Relaxed structures: PbSnSTe

Films of PbSnSTe with (010) faces were cut to different thicknesses. Each has the bulk's composition, and bare surfaces. Indices refer to the conventional cell of the ordered crystal (Cm). The in-plane lattice was held at the bulk's, and all atoms relaxed.

PbSnSTe (Cm), relaxed in HSE06:
{"group": "Cm", "cell": {"a": 15.099, "b": 4.331, "c": 7.417, "beta": 97.09}, "sites": [["Pb", "2a", 0.1222, 0, 0.3765], ["Pb", "2a", 0.3773, 0.5, 0.5888], ["S", "2a", 0.0267, 0.5, 0.5262], ["S", "2a", 0.2549, 0.5, 0.2525], ["Sn", "2a", 0.1091, 0.5, 0.8572], ["Sn", "2a", 0.3505, 0, 0.1376], ["Te", "2a", 0.2641, 0, 0.7574], ["Te", "2a", 0.4953, 0.5, 0.0038]]}

PbSnSTe (Cm), relaxed in PBEsol:
{"group": "Cm", "cell": {"a": 14.519, "b": 4.297, "c": 7.364, "beta": 98.18}, "sites": [["Pb", "2a", 0.1257, 0, 0.3723], ["Pb", "2a", 0.3822, 0.5, 0.5844], ["S", "2a", 0.0204, 0.5, 0.5238], ["S", "2a", 0.2465, 0.5, 0.2467], ["Sn", "2a", 0.1159, 0.5, 0.8621], ["Sn", "2a", 0.3572, 0, 0.1452], ["Te", "2a", 0.2616, 0, 0.7619], ["Te", "2a", 0.4904, 0.5, 0.0035]]}

PbSnSTe (Cm), relaxed in r2SCAN:
{"group": "Cm", "cell": {"a": 15.161, "b": 4.342, "c": 7.408, "beta": 96.73}, "sites": [["Pb", "2a", 0.1222, 0, 0.3759], ["Pb", "2a", 0.3772, 0.5, 0.5863], ["S", "2a", 0.0274, 0.5, 0.5275], ["S", "2a", 0.2547, 0.5, 0.2528], ["Sn", "2a", 0.1089, 0.5, 0.8576], ["Sn", "2a", 0.35, 0, 0.1373], ["Te", "2a", 0.2642, 0, 0.7575], ["Te", "2a", 0.4953, 0.5, 0.005]]}

PbSnSTe (Cm), relaxed in r2SCAN+rVV10:
{"group": "Cm", "cell": {"a": 14.871, "b": 4.324, "c": 7.363, "beta": 97.13}, "sites": [["Pb", "2a", 0.1238, 0, 0.3743], ["Pb", "2a", 0.3797, 0.5, 0.5849], ["S", "2a", 0.0252, 0.5, 0.5273], ["S", "2a", 0.2508, 0.5, 0.2501], ["Sn", "2a", 0.1116, 0.5, 0.8596], ["Sn", "2a", 0.3522, 0, 0.1401], ["Te", "2a", 0.2634, 0, 0.759], ["Te", "2a", 0.4932, 0.5, 0.0047]]}

The (010) surface of PbSnSTe (Cm), 4.3 Å film, relaxed in HSE06:
16
Lattice="7.4166 0.0548 0 -1.9739 14.97 0 0 0 15.1486" pbc="T T F"
Pb 3.989 5.53 6.377
Te 1.176 3.711 6.549
Te 6.309 7.619 6.5
Pb 1.753 9.529 6.546
Sn 6.19 1.939 6.577
Sn -0.533 13.426 6.743
S 3.97 11.079 7.055
S 1.64 14.777 7.217
S 2.627 7.292 7.932
S 4.957 3.594 8.093
Sn 0.454 5.941 8.406
Te 7.296 0.134 8.649
Pb 2.74 2.044 8.602
Sn 5.203 9.424 8.572
Te 0.189 11.196 8.599
Pb 3.002 13.015 8.771

The (010) surface of PbSnSTe (Cm), 4.3 Å film, relaxed in PBEsol:
16
Lattice="7.3641 0.0001 0 -2.0651 14.3718 0 0 0 15.1486" pbc="T T F"
Pb 3.894 5.277 6.297
Te 6.256 7.331 6.303
Te 1.177 3.483 6.359
Pb 1.652 9.184 6.586
Sn 6.081 1.697 6.654
Sn -0.714 12.798 6.928
S 3.948 10.718 7.071
S 1.551 14.186 7.22
S 2.584 7 7.928
S 4.981 3.532 8.078
Sn 0.318 5.612 8.221
Sn 5.048 8.883 8.495
Pb 2.685 1.999 8.562
Te 7.289 0.145 8.845
Te 0.145 10.669 8.79
Pb 2.862 12.462 8.852

The (010) surface of PbSnSTe (Cm), 4.3 Å film, relaxed in r2SCAN:
16
Lattice="7.4057 0.0746 0 -1.9315 15.0351 0 0 0 15.1486" pbc="T T F"
Pb 4.006 5.565 6.372
Te 6.307 7.677 6.512
Pb 1.783 9.569 6.534
Sn 6.185 1.988 6.564
Te 1.189 3.724 6.555
Sn -0.498 13.486 6.732
S 3.991 11.146 7.042
S 1.671 14.838 7.214
S 2.637 7.321 7.935
S 4.957 3.629 8.107
Sn 0.467 5.969 8.417
Te 7.273 0.159 8.637
Pb 2.749 2.052 8.614
Sn 5.219 9.505 8.584
Te 0.223 11.241 8.594
Pb 3.04 13.083 8.777

The (010) surface of PbSnSTe (Cm), 4.3 Å film, relaxed in r2SCAN+rVV10:
16
Lattice="7.3625 0.0555 0 -1.9565 14.7399 0 0 0 15.1486" pbc="T T F"
Pb 3.965 5.426 6.307
Te 1.182 3.621 6.519
Te 6.264 7.53 6.464
Pb 1.741 9.405 6.502
Sn 6.109 1.884 6.572
Sn -0.543 13.203 6.773
S 3.966 10.958 7.053
S 1.644 14.552 7.26
S 2.622 7.182 7.888
S 4.945 3.588 8.095
Sn 0.435 5.833 8.376
Pb 2.719 2.035 8.647
Sn 5.13 9.254 8.576
Te 0.204 10.99 8.63
Te 7.243 0.16 8.685
Pb 2.987 12.796 8.842

The (010) surface of PbSnSTe (Cm), 6.4 Å film, relaxed in HSE06:
24
Lattice="7.4166 0.0548 0 -1.9739 14.97 0 0 0 17.2972" pbc="T T F"
Te 1.255 3.507 6.401
Te 6.303 7.329 6.405
Sn -0.448 13.466 6.486
Pb 1.812 9.52 6.604
Sn 6.275 2.306 6.679
S 1.593 14.66 6.7
Pb 3.94 5.842 6.766
S 3.913 10.915 6.765
Te 7.342 0.165 8.649
Pb 2.692 1.698 8.649
S 5.222 4.004 8.649
Sn 0.138 5.637 8.649
S 2.656 7.685 8.649
Sn 5.044 9.4 8.649
Te 0.149 11.284 8.649
Pb 2.922 12.906 8.649
Pb 3.94 5.842 10.531
S 3.913 10.915 10.533
Sn 6.275 2.306 10.618
S 1.593 14.66 10.597
Pb 1.812 9.52 10.694
Sn -0.448 13.466 10.811
Te 1.255 3.507 10.896
Te 6.303 7.329 10.892

The (010) surface of PbSnSTe (Cm), 6.4 Å film, relaxed in PBEsol:
24
Lattice="7.3641 0.0001 0 -2.0651 14.3718 0 0 0 17.2972" pbc="T T F"
Te 1.17 3.448 6.423
Te 6.202 7.105 6.468
Sn -0.551 12.868 6.511
Pb 1.749 9.056 6.568
Sn 6.146 2.107 6.677
Pb 3.874 5.482 6.72
S 1.486 14.121 6.705
S 3.852 10.485 6.775
Te 7.304 0.08 8.649
Pb 2.699 1.712 8.649
S 5.08 3.73 8.649
Sn 0.197 5.481 8.649
S 2.585 7.214 8.649
Sn 4.962 8.962 8.649
Te 0.104 10.732 8.649
Pb 2.816 12.392 8.649
S 3.852 10.485 10.522
Sn 6.146 2.107 10.62
Pb 3.874 5.482 10.577
S 1.486 14.121 10.593
Pb 1.749 9.056 10.729
Te 6.202 7.105 10.829
Sn -0.551 12.868 10.786
Te 1.17 3.448 10.874

The (010) surface of PbSnSTe (Cm), 6.4 Å film, relaxed in r2SCAN:
24
Lattice="7.4057 0.0746 0 -1.9315 15.0351 0 0 0 17.2972" pbc="T T F"
Te 1.276 3.509 6.396
Te 6.319 7.375 6.407
Sn -0.435 13.522 6.485
Pb 1.829 9.579 6.587
Sn 6.265 2.351 6.669
S 1.62 14.707 6.695
Pb 3.938 5.888 6.769
S 3.948 10.971 6.762
Te 7.319 0.2 8.649
Pb 2.72 1.699 8.649
S 5.23 4.046 8.649
Sn 0.174 5.67 8.649
S 2.661 7.753 8.649
Sn 5.073 9.461 8.649
Te 0.173 11.34 8.649
Pb 2.964 12.972 8.649
Pb 3.938 5.888 10.528
S 3.948 10.971 10.536
Sn 6.265 2.351 10.629
S 1.62 14.707 10.602
Pb 1.829 9.579 10.71
Sn -0.435 13.522 10.812
Te 1.276 3.509 10.901
Te 6.319 7.375 10.891

The (010) surface of PbSnSTe (Cm), 6.4 Å film, relaxed in r2SCAN+rVV10:
24
Lattice="7.3625 0.0555 0 -1.9565 14.7399 0 0 0 17.2972" pbc="T T F"
Te 1.245 3.461 6.398
Te 6.28 7.265 6.425
Sn -0.488 13.234 6.488
Pb 1.81 9.356 6.564
Sn 6.188 2.276 6.657
Pb 3.913 5.727 6.729
S 1.565 14.426 6.687
S 3.919 10.762 6.763
Te 7.264 0.182 8.649
Pb 2.724 1.713 8.649
S 5.13 3.928 8.649
Sn 0.221 5.606 8.649
S 2.621 7.506 8.649
Sn 5.038 9.253 8.649
Te 0.16 11.068 8.649
Pb 2.915 12.725 8.649
S 3.919 10.762 10.534
Sn 6.188 2.276 10.64
Pb 3.913 5.727 10.568
S 1.565 14.426 10.61
Pb 1.81 9.356 10.733
Sn -0.488 13.234 10.809
Te 1.245 3.461 10.899
Te 6.28 7.265 10.872

The (010) surface of PbSnSTe (Cm), 8.6 Å film, relaxed in HSE06:
32
Lattice="7.4166 0.0548 0 -1.9739 14.97 0 0 0 19.4458" pbc="T T F"
Te 1.258 3.643 6.359
Te 6.265 7.646 6.354
Sn 6.19 2.121 6.521
Pb 3.93 5.62 6.48
Pb 1.791 9.418 6.463
Sn -0.405 13.409 6.461
S 3.914 11.098 6.827
S 1.707 14.729 6.873
S 2.541 7.296 8.143
S 5.008 3.737 8.194
Sn 0.302 5.84 8.265
Te 7.388 0.095 8.378
Pb 2.741 1.947 8.448
Sn 5.131 9.484 8.408
Te 0.205 11.142 8.422
Pb 2.992 13.031 8.583
Pb 3.979 5.546 10.862
Sn 6.118 1.999 11.038
Te 1.192 3.657 11.024
Pb 1.754 9.432 10.998
Te 6.401 7.58 11.067
Sn -0.685 13.325 11.18
S 4.021 11.222 11.252
S 1.554 14.781 11.303
S 4.901 3.613 12.618
S 2.694 7.244 12.573
Sn 5.203 9.606 12.925
Pb 2.778 1.933 12.983
Sn 0.582 5.924 12.985
Pb 2.943 13.105 12.966
Te 7.252 0.161 13.092
Te 0.271 11.128 13.086

The (010) surface of PbSnSTe (Cm), 8.6 Å film, relaxed in PBEsol:
32
Lattice="7.3641 0.0001 0 -2.0651 14.3718 0 0 0 19.4458" pbc="T T F"
Te 1.287 3.426 6.332
Te 6.185 7.343 6.327
Pb 1.668 9.023 6.569
Sn -0.575 12.797 6.562
Sn 6.12 1.937 6.668
Pb 3.842 5.375 6.661
S 3.854 10.723 6.807
S 1.61 14.131 6.779
Sn 0.177 5.504 8.26
S 2.471 7.052 8.337
S 5.083 3.621 8.393
Sn 4.938 9.041 8.424
Pb 2.767 1.77 8.475
Te 0.029 0.04 8.572
Te 0.108 10.7 8.587
Pb 2.829 12.49 8.6
Pb 3.862 5.304 10.846
Te 1.14 3.514 10.858
Te -1.004 7.226 10.873
Sn 5.971 1.855 11.022
Pb 1.734 8.956 10.971
S 4.05 10.807 11.053
S 1.438 14.238 11.109
Sn -0.856 12.69 11.186
S 4.886 3.538 12.639
S 2.642 6.945 12.667
Sn 5.088 9.123 12.778
Pb 2.809 12.561 12.785
Pb 2.701 1.838 12.877
Sn 0.458 5.611 12.884
Te 7.218 0.158 13.119
Te 0.254 10.612 13.114

The (010) surface of PbSnSTe (Cm), 8.6 Å film, relaxed in r2SCAN:
32
Lattice="7.4057 0.0746 0 -1.9315 15.0351 0 0 0 19.4458" pbc="T T F"
Te 1.275 3.651 6.379
Te 6.269 7.697 6.359
Sn -0.373 13.467 6.446
Sn 6.187 2.172 6.513
Pb 3.935 5.66 6.487
Pb 1.827 9.456 6.459
S 3.933 11.168 6.831
S 1.736 14.787 6.871
S 5.009 3.774 8.211
S 2.55 7.333 8.172
Sn 0.31 5.871 8.279
Te 7.368 0.119 8.37
Sn 5.152 9.559 8.417
Te 0.237 11.19 8.412
Pb 2.762 1.941 8.472
Pb 3.024 13.107 8.606
Pb 3.99 5.59 10.839
Sn 6.118 2.042 11.028
Te 1.202 3.672 11.033
Pb 1.796 9.459 10.974
Te 6.402 7.636 11.076
S 4.043 11.291 11.235
Sn -0.656 13.389 11.167
S 1.584 14.851 11.274
S 4.899 3.65 12.615
S 2.701 7.269 12.575
Sn 5.222 9.69 12.933
Pb 2.793 1.939 12.987
Sn 0.592 5.949 13
Pb 2.969 13.177 12.959
Te 7.234 0.179 13.086
Te 0.309 11.169 13.067

The (010) surface of PbSnSTe (Cm), 8.6 Å film, relaxed in r2SCAN+rVV10:
32
Lattice="7.3625 0.0555 0 -1.9565 14.7399 0 0 0 19.4458" pbc="T T F"
Te 1.289 3.546 6.382
Te 6.219 7.561 6.364
Sn 6.137 2.084 6.535
Pb 3.889 5.541 6.512
Pb 1.777 9.273 6.478
Sn -0.425 13.179 6.466
S 3.897 10.985 6.848
S 1.708 14.495 6.859
S 5.02 3.714 8.246
S 2.514 7.201 8.215
Sn 0.263 5.711 8.281
Te 7.345 0.1 8.421
Sn 5.058 9.347 8.442
Pb 2.767 1.862 8.507
Te 0.196 10.976 8.462
Pb 2.955 12.844 8.651
Pb 3.934 5.474 10.795
Pb 1.789 9.232 10.939
Sn 6.036 1.977 11.004
Te 1.174 3.606 10.984
Te 6.367 7.47 11.025
S 4.042 11.084 11.2
Sn -0.715 13.081 11.165
S 1.536 14.571 11.231
S 4.875 3.615 12.598
S 2.686 7.125 12.587
Sn 5.159 9.454 12.91
Pb 2.911 12.911 12.934
Pb 2.756 1.903 12.967
Sn 0.553 5.81 12.98
Te 7.197 0.191 13.082
Te 0.311 10.916 13.063

The (010) surface of PbSnSTe (Cm), 10.7 Å film, relaxed in HSE06:
40
Lattice="7.4166 0.0548 0 -1.9739 14.97 0 0 0 21.5944" pbc="T T F"
Te 1.317 3.515 6.315
Te 6.324 7.509 6.362
Sn -0.489 13.422 6.482
Pb 1.835 9.407 6.575
Sn 6.231 2.364 6.68
S 1.622 14.596 6.732
Pb 3.985 5.751 6.751
S 3.91 10.993 6.817
Sn 0.261 5.747 8.424
Te 7.319 0.216 8.514
Pb 2.716 1.741 8.486
S 2.659 7.469 8.496
Sn 5.074 9.424 8.529
Te 0.185 11.186 8.51
S 5.188 3.99 8.605
Pb 2.911 12.943 8.628
Sn 6.221 2.389 10.797
Te 1.32 3.569 10.797
Pb 3.966 5.814 10.797
Te 6.432 7.359 10.797
Pb 1.732 9.459 10.797
S 3.869 10.957 10.797
Sn -0.665 13.39 10.797
S 1.438 14.633 10.797
S 5.188 3.99 12.99
Pb 2.911 12.943 12.966
Te 7.319 0.216 13.08
Pb 2.716 1.741 13.108
S 2.659 7.469 13.099
Sn 5.074 9.424 13.065
Te 0.185 11.186 13.084
Sn 0.261 5.747 13.171
Pb 3.985 5.751 14.843
S 3.91 10.993 14.777
Sn 6.231 2.364 14.914
S 1.622 14.596 14.862
Pb 1.835 9.407 15.02
Sn -0.489 13.422 15.113
Te 6.324 7.509 15.233
Te 1.317 3.515 15.28

The (010) surface of PbSnSTe (Cm), 10.7 Å film, relaxed in PBEsol:
40
Lattice="7.3641 0.0001 0 -2.0651 14.3718 0 0 0 21.5944" pbc="T T F"
Te 1.236 3.417 6.349
Te 6.221 7.229 6.371
Sn -0.585 12.839 6.531
Pb 1.785 8.989 6.568
Sn 6.095 2.147 6.669
Pb 3.894 5.431 6.726
S 3.853 10.609 6.83
S 1.528 14.067 6.758
Sn 0.199 5.495 8.435
S 2.588 7.099 8.524
Te 7.281 0.144 8.561
Pb 2.731 1.704 8.553
S 5.088 3.747 8.613
Sn 4.966 8.983 8.557
Te 0.138 10.678 8.562
Pb 2.818 12.422 8.681
Sn 6.115 2.122 10.797
Te 1.219 3.492 10.797
Pb 3.877 5.487 10.797
Te 6.32 7.098 10.797
Pb 1.719 8.98 10.797
S 3.861 10.57 10.797
Sn -0.758 12.761 10.797
S 1.333 14.115 10.797
Pb 2.818 12.422 12.913
Te 7.281 0.144 13.034
Pb 2.731 1.704 13.041
S 5.088 3.747 12.982
Sn 4.966 8.983 13.037
Te 0.138 10.678 13.032
S 2.588 7.099 13.071
Sn 0.199 5.495 13.16
S 3.853 10.609 14.765
S 1.528 14.067 14.837
Sn 6.095 2.147 14.926
Pb 3.894 5.431 14.869
Pb 1.785 8.989 15.027
Sn -0.585 12.839 15.064
Te 1.236 3.417 15.245
Te 6.221 7.229 15.223

The (010) surface of PbSnSTe (Cm), 10.7 Å film, relaxed in r2SCAN:
40
Lattice="7.4057 0.0746 0 -1.9315 15.0351 0 0 0 21.5944" pbc="T T F"
Te 1.33 3.521 6.308
Te 6.338 7.552 6.357
Sn -0.467 13.477 6.476
Pb 1.856 9.462 6.562
Sn 6.219 2.407 6.664
Pb 3.989 5.796 6.738
S 1.656 14.643 6.732
S 3.937 11.053 6.82
Sn 0.298 5.789 8.418
Te 7.296 0.247 8.509
Pb 2.745 1.756 8.486
S 2.663 7.521 8.498
Sn 5.106 9.494 8.538
Te 0.209 11.245 8.515
S 5.179 4.028 8.602
Pb 2.951 13.018 8.637
Sn 6.214 2.426 10.797
Te 1.335 3.576 10.797
Pb 3.963 5.852 10.797
Te 6.441 7.402 10.797
Pb 1.753 9.49 10.797
S 3.911 10.989 10.797
Sn -0.655 13.457 10.797
S 1.461 14.688 10.797
S 5.179 4.028 12.993
Pb 2.951 13.018 12.957
Te 7.296 0.247 13.085
Pb 2.745 1.756 13.109
S 2.663 7.521 13.097
Sn 5.106 9.494 13.056
Te 0.209 11.245 13.079
Sn 0.298 5.789 13.176
S 3.937 11.053 14.774
Sn 6.219 2.407 14.93
Pb 3.989 5.796 14.856
S 1.656 14.643 14.863
Pb 1.856 9.462 15.032
Sn -0.467 13.477 15.118
Te 6.338 7.552 15.238
Te 1.33 3.521 15.286

The (010) surface of PbSnSTe (Cm), 10.7 Å film, relaxed in r2SCAN+rVV10:
40
Lattice="7.3625 0.0555 0 -1.9565 14.7399 0 0 0 21.5944" pbc="T T F"
Te 1.3 3.464 6.318
Te 6.289 7.419 6.352
Pb 1.839 9.269 6.549
Sn -0.503 13.197 6.485
Sn 6.143 2.32 6.646
Pb 3.94 5.651 6.71
S 1.616 14.374 6.735
S 3.916 10.867 6.822
Sn 0.269 5.656 8.421
Te 7.251 0.228 8.525
Pb 2.746 1.729 8.516
S 2.633 7.345 8.498
Sn 5.056 9.274 8.54
Te 0.195 11.002 8.537
S 5.121 3.927 8.593
Pb 2.915 12.757 8.662
Sn 6.149 2.303 10.797
Te 1.286 3.529 10.797
Pb 3.917 5.707 10.797
Te 6.385 7.274 10.797
Pb 1.748 9.267 10.797
S 3.899 10.804 10.797
Sn -0.693 13.146 10.797
S 1.407 14.425 10.797
Pb 2.915 12.757 12.933
S 5.121 3.927 13.002
Te 7.251 0.228 13.07
Pb 2.746 1.729 13.079
S 2.633 7.345 13.096
Sn 5.056 9.274 13.055
Te 0.195 11.002 13.057
Sn 0.269 5.656 13.173
S 3.916 10.867 14.773
Sn 6.143 2.32 14.949
Pb 3.94 5.651 14.885
S 1.616 14.374 14.86
Pb 1.839 9.269 15.045
Sn -0.503 13.197 15.11
Te 6.289 7.419 15.242
Te 1.3 3.464 15.277
